Relaxed structures: Pb4Sn3S6Se

One point defect at a time was put into Pb4Sn3S6Se: Pb vacancy (site 1 of 4); Pb vacancy (site 4 of 4). The perfect cell has 42 atoms. Its lattice was held, and the atoms relaxed.

Pb4Sn3S6Se (Cm), relaxed in r2SCAN:
{"group": "Cm", "cell": {"a": 14.051, "b": 4.198, "c": 12.682, "beta": 96.81}, "sites": [["Pb", "2a", 0.1257, 0, 0.57], ["Pb", "2a", 0.2037, 0.5, 0.8571], ["Pb", "2a", 0.2753, 0, 0.1375], ["Pb", "2a", 0.4111, 0, 0.7103], ["S", "2a", 0.0517, 0, 0.8041], ["S", "2a", 0.1207, 0.5, 0.084], ["S", "2a", 0.2648, 0.5, 0.6563], ["S", "2a", 0.3458, 0, 0.9363], ["S", "2a", 0.4073, 0.5, 0.2299], ["S", "2a", 0.4788, 0, 0.5068], ["Se", "2a", 0.1947, 0, 0.3625], ["Sn", "2a", 0.0589, 0.5, 0.275], ["Sn", "2a", 0.3511, 0.5, 0.4212], ["Sn", "2a", 0.4885, 0.5, 0.9933]]}

A neutral Pb vacancy (site 1 of 4) in Pb4Sn3S6Se (Cm), 42-atom cell, relaxed in r2SCAN:
41
Lattice="-7.0254 6.2969 0.0622 7.0254 6.2969 -0.0622 1.3916 0 -12.6054" pbc="T T T"
Sn 8.158 6.297 -12.627
S 2.959 2.084 -11.58
S 2.959 10.51 -11.58
S 3.122 6.297 -11.455
Pb 5.023 4.254 -10.896
Pb 5.023 8.34 -10.896
Pb -1.963 6.297 -10.81
S 6.978 6.297 -10.023
S -0.125 4.235 -9.683
S -0.125 8.359 -9.683
Sn 1.807 2.07 -9.092
Sn 1.906 6.297 -9.144
Sn 1.807 10.523 -9.092
Se 3.646 4.136 -8.072
Se 3.646 8.458 -8.072
Se -3.389 6.297 -8.004
Sn -1.256 4.203 -7.275
Sn -1.256 8.39 -7.275
Sn 5.595 6.297 -7.106
S 0.32 2.054 -6.282
S 0.32 10.54 -6.282
S 0.354 6.297 -6.22
Pb 2.377 4.216 -5.347
Pb -4.685 6.297 -5.276
Pb 2.377 8.377 -5.347
S 4.274 6.297 -4.81
S -2.871 4.184 -4.32
S -2.871 8.409 -4.32
Pb -0.801 6.297 -3.558
Pb -0.861 2.095 -3.528
Pb -0.861 10.498 -3.528
S 0.893 4.121 -2.574
S 0.893 8.473 -2.574
S -5.952 6.297 -2.482
Pb -4.005 4.176 -1.745
Pb -4.005 8.417 -1.745
S -2.184 6.297 -0.832
S -1.942 2.163 -0.749
S -1.942 10.431 -0.749
Sn -0.195 4.118 -0.127
Sn -0.195 8.476 -0.127

A neutral Pb vacancy (site 1 of 4) in Pb4Sn3S6Se (Cm), 42-atom cell, relaxed in PBEsol:
41
Lattice="-6.8792 6.2164 0.0072 6.8792 6.2164 -0.0072 1.266 0 -12.3821" pbc="T T T"
Sn 7.895 6.216 -12.346
S 2.866 2.056 -11.451
S 2.866 10.377 -11.451
S 2.867 6.216 -11.318
Pb 4.766 4.191 -10.681
Pb 4.766 8.242 -10.681
Pb -2.073 6.216 -10.633
S 6.758 6.216 -9.747
S -0.179 4.143 -9.617
S -0.179 8.29 -9.617
Sn 1.667 6.216 -8.928
Sn 1.579 2.073 -8.813
Sn 1.579 10.36 -8.813
Se 3.534 4.1 -7.913
Se -3.344 6.216 -7.899
Se 3.534 8.333 -7.913
Sn -1.4 4.154 -7.058
Sn -1.4 8.279 -7.058
Sn 5.379 6.216 -6.973
S 0.351 2.061 -6.243
S 0.329 6.216 -6.176
S 0.351 10.372 -6.243
Pb 2.248 4.176 -5.178
Pb -4.638 6.216 -5.199
Pb 2.248 8.256 -5.178
S 4.174 6.216 -4.608
S -2.728 4.146 -4.415
S -2.728 8.287 -4.415
Pb -0.778 6.216 -3.472
Pb -0.86 2.059 -3.446
Pb -0.86 10.374 -3.446
S 0.95 4.072 -2.541
S -5.815 6.216 -2.501
S 0.95 8.361 -2.541
Pb -3.931 4.091 -1.712
Pb -3.931 8.341 -1.712
S -1.922 2.135 -0.782
S -2.058 6.216 -0.841
S -1.922 10.298 -0.782
Sn -0.192 4.119 -0.036
Sn -0.192 8.314 -0.036

A neutral Pb vacancy (site 4 of 4) in Pb4Sn3S6Se (Cm), 42-atom cell, relaxed in r2SCAN:
41
Lattice="-7.0254 6.2969 0.0622 7.0254 6.2969 -0.0622 1.3916 0 -12.6054" pbc="T T T"
S 2.814 2.27 -11.621
S 2.814 10.324 -11.621
S 3.056 6.297 -11.548
Pb 5.02 4.18 -10.868
Pb 5.02 8.414 -10.868
S 6.813 6.297 -9.766
S -0.009 4.093 -9.678
S -0.009 8.501 -9.678
Sn 1.813 2.168 -9.141
Sn 1.831 6.297 -9.06
Sn 1.813 10.426 -9.141
Se -3.169 6.297 -8.063
Se 3.624 4.229 -8.05
Se 3.624 8.365 -8.05
Sn -1.25 4.286 -7.359
Sn -1.25 8.308 -7.359
Sn 5.79 6.297 -7.314
S 0.378 6.297 -6.464
S 0.42 2.038 -6.232
S 0.42 10.556 -6.232
Pb -4.571 6.297 -5.47
Pb 2.368 4.168 -5.355
Pb 2.368 8.425 -5.355
S 4.171 6.297 -4.371
S -2.881 4.111 -4.321
S -2.881 8.483 -4.321
Pb -0.841 2.098 -3.624
Pb -0.841 10.496 -3.624
Pb -0.877 6.297 -3.47
S 0.937 4.239 -2.49
S 0.937 8.355 -2.49
S -6.057 6.297 -2.397
Pb 3.022 6.297 -1.784
Pb -3.959 4.26 -1.701
Pb -3.959 8.334 -1.701
S -2.193 6.297 -1.023
S -2.076 2.077 -0.771
S -2.076 10.517 -0.771
Sn 6.843 6.297 -0.11
Sn -0.19 4.177 -0.003
Sn -0.19 8.416 -0.003

A neutral Pb vacancy (site 4 of 4) in Pb4Sn3S6Se (Cm), 42-atom cell, relaxed in PBEsol:
41
Lattice="-6.8792 6.2164 0.0072 6.8792 6.2164 -0.0072 1.266 0 -12.3821" pbc="T T T"
Sn 7.989 6.216 -12.363
Sn 1.045 4.144 -12.317
Sn 1.045 8.289 -12.317
S 2.728 2.181 -11.463
S 2.728 10.252 -11.463
S 2.886 6.216 -11.407
Pb 4.798 4.096 -10.634
Pb 4.798 8.337 -10.634
S -0.1 4.085 -9.582
S 6.646 6.216 -9.629
S -0.1 8.348 -9.582
Sn 1.647 2.089 -8.908
Sn 1.647 10.344 -8.908
Sn 1.597 6.216 -8.836
Se -3.232 6.216 -7.958
Se 3.534 4.16 -7.894
Se 3.534 8.273 -7.894
Sn -1.394 4.191 -7.144
Sn 5.503 6.216 -7.083
Sn -1.394 8.242 -7.144
S 0.37 6.216 -6.275
S 0.364 2.057 -6.206
S 0.364 10.375 -6.206
Pb -4.562 6.216 -5.355
Pb 2.232 4.128 -5.209
Pb 2.232 8.305 -5.209
S -2.75 4.105 -4.384
S 4.137 6.216 -4.393
S -2.75 8.328 -4.384
Pb -0.832 2.077 -3.528
Pb -0.832 10.356 -3.528
Pb -0.877 6.216 -3.414
S 0.987 4.161 -2.485
S -5.887 6.216 -2.468
S 0.987 8.271 -2.485
Pb -3.907 4.201 -1.665
Pb 2.942 6.216 -1.715
Pb -3.907 8.232 -1.665
S -2.097 6.216 -0.906
S -2.023 2.058 -0.817
S -2.023 10.375 -0.817
